Relaxed structures: NbCo2Al

In NbCo2Al, one Co atom in 16 was replaced by Fe, Ni or Ir. All runs used one cell of 32 atoms, in which the atoms and the lattice relaxed.

NbCo2Al (Fm-3m), spin-polarized, relaxed in BEEF-vdW (VASP):
{"group": "Fm-3m", "cell": {"a": 5.969}, "sites": [["Al", "4b", 0, 0, 0.5], ["Co", "8c", 0.25, 0.25, 0.25], ["Nb", "4a", 0, 0, 0]]}

Fe substituting for Co in NbCo2Al (Fm-3m), 1 in 16, spin-polarized, relaxed in PBEsol (our DFT code):
{"group": "F-43m", "cell": {"a": 11.786}, "sites": [["Al", "16e", 0.1251, 0.1251, 0.8749], ["Al", "16e", 0.1252, 0.1252, 0.3748], ["Co", "4b", 0, 0, 0.5], ["Co", "4c", 0.25, 0.25, 0.25], ["Co", "4d", 0.25, 0.25, 0.75], ["Co", "24f", 0, 0, 0.2499], ["Co", "24g", 0.0003, 0.25, 0.75], ["Fe", "4a", 0, 0, 0], ["Nb", "16e", 0.1243, 0.1243, 0.1243], ["Nb", "16e", 0.1249, 0.1249, 0.6249]]}

Fe substituting for Co in NbCo2Al (Fm-3m), 1 in 16, spin-polarized, relaxed in BEEF-vdW (VASP):
{"group": "F-43m", "cell": {"a": 11.933}, "sites": [["Al", "16e", 0.125, 0.125, 0.875], ["Al", "16e", 0.1253, 0.1253, 0.3747], ["Co", "4b", 0, 0, 0.5], ["Co", "4c", 0.25, 0.25, 0.25], ["Co", "4d", 0.25, 0.25, 0.75], ["Co", "24f", 0, 0, 0.2501], ["Co", "24g", 0.0003, 0.25, 0.75], ["Fe", "4a", 0, 0, 0], ["Nb", "16e", 0.1242, 0.1242, 0.1242], ["Nb", "16e", 0.1249, 0.1249, 0.6249]]}

Fe substituting for Co in NbCo2Al (Fm-3m), 1 in 16, spin-polarized, relaxed in r2SCAN (our DFT code) (doubtful):
{"group": "F-43m", "cell": {"a": 11.877}, "sites": [["Al", "16e", 0.1246, 0.1246, 0.3754], ["Al", "16e", 0.1251, 0.1251, 0.8749], ["Co", "4b", 0, 0, 0.5], ["Co", "4c", 0.25, 0.25, 0.25], ["Co", "4d", 0.25, 0.25, 0.75], ["Co", "24f", 0, 0, 0.2488], ["Co", "24g", 0.0004, 0.25, 0.75], ["Fe", "4a", 0, 0, 0], ["Nb", "16e", 0.1251, 0.1251, 0.6251], ["Nb", "16e", 0.1253, 0.1253, 0.1253]]}

Ni substituting for Co in NbCo2Al (Fm-3m), 1 in 16, spin-polarized, relaxed in PBEsol (our DFT code):
{"group": "F-43m", "cell": {"a": 11.793}, "sites": [["Al", "16e", 0.1249, 0.1249, 0.3751], ["Al", "16e", 0.125, 0.125, 0.875], ["Co", "4b", 0, 0, 0.5], ["Co", "4c", 0.25, 0.25, 0.25], ["Co", "4d", 0.25, 0.25, 0.75], ["Co", "24f", 0, 0, 0.2506], ["Co", "24g", 0, 0.25, 0.25], ["Nb", "16e", 0.1246, 0.1246, 0.6246], ["Nb", "16e", 0.1251, 0.1251, 0.1251], ["Ni", "4a", 0, 0, 0]]}

Ni substituting for Co in NbCo2Al (Fm-3m), 1 in 16, spin-polarized, relaxed in BEEF-vdW (VASP):
{"group": "F-43m", "cell": {"a": 11.947}, "sites": [["Al", "16e", 0.1247, 0.1247, 0.3753], ["Al", "16e", 0.1252, 0.1252, 0.8748], ["Co", "4b", 0, 0, 0.5], ["Co", "4c", 0.25, 0.25, 0.25], ["Co", "4d", 0.25, 0.25, 0.75], ["Co", "24f", 0, 0, 0.2499], ["Co", "24g", 0, 0.25, 0.75], ["Nb", "16e", 0.1249, 0.1249, 0.6249], ["Nb", "16e", 0.1257, 0.1257, 0.1257], ["Ni", "4a", 0, 0, 0]]}

Ni substituting for Co in NbCo2Al (Fm-3m), 1 in 16, spin-polarized, relaxed in r2SCAN (our DFT code):
{"group": "F-43m", "cell": {"a": 11.884}, "sites": [["Al", "16e", 0.1245, 0.1245, 0.3755], ["Al", "16e", 0.1255, 0.1255, 0.8746], ["Co", "4b", 0, 0, 0.5], ["Co", "4c", 0.25, 0.25, 0.25], ["Co", "4d", 0.25, 0.25, 0.75], ["Co", "24f", 0, 0, 0.2491], ["Co", "24g", 0, 0.25, 0.25], ["Nb", "16e", 0.125, 0.125, 0.625], ["Nb", "16e", 0.1261, 0.1261, 0.1261], ["Ni", "4a", 0, 0, 0]]}

Ir substituting for Co in NbCo2Al (Fm-3m), 1 in 16, spin-polarized, relaxed in PBEsol (our DFT code):
{"group": "F-43m", "cell": {"a": 11.841}, "sites": [["Al", "16e", 0.124, 0.124, 0.376], ["Al", "16e", 0.1271, 0.1271, 0.8729], ["Co", "4b", 0, 0, 0.5], ["Co", "4c", 0.25, 0.25, 0.25], ["Co", "4d", 0.25, 0.25, 0.75], ["Co", "24f", 0, 0, 0.2491], ["Co", "24g", 0.0003, 0.25, 0.75], ["Ir", "4a", 0, 0, 0], ["Nb", "16e", 0.1249, 0.1249, 0.6249], ["Nb", "16e", 0.128, 0.128, 0.128]]}

Ir substituting for Co in NbCo2Al (Fm-3m), 1 in 16, spin-polarized, relaxed in BEEF-vdW (VASP):
{"group": "F-43m", "cell": {"a": 11.989}, "sites": [["Al", "16e", 0.1241, 0.1241, 0.3759], ["Al", "16e", 0.127, 0.127, 0.873], ["Co", "4b", 0, 0, 0.5], ["Co", "4c", 0.25, 0.25, 0.25], ["Co", "4d", 0.25, 0.25, 0.75], ["Co", "24f", 0, 0, 0.2494], ["Co", "24g", 0.0002, 0.25, 0.75], ["Ir", "4a", 0, 0, 0], ["Nb", "16e", 0.1249, 0.1249, 0.6249], ["Nb", "16e", 0.1278, 0.1278, 0.1278]]}

Ir substituting for Co in NbCo2Al (Fm-3m), 1 in 16, spin-polarized, relaxed in r2SCAN (our DFT code):
{"group": "F-43m", "cell": {"a": 11.923}, "sites": [["Al", "16e", 0.1241, 0.1241, 0.3759], ["Al", "16e", 0.1269, 0.1269, 0.8731], ["Co", "4b", 0, 0, 0.5], ["Co", "4c", 0.25, 0.25, 0.25], ["Co", "4d", 0.25, 0.25, 0.75], ["Co", "24f", 0, 0, 0.2494], ["Co", "24g", 0.0002, 0.25, 0.75], ["Ir", "4a", 0, 0, 0], ["Nb", "16e", 0.125, 0.125, 0.625], ["Nb", "16e", 0.1278, 0.1278, 0.1278]]}
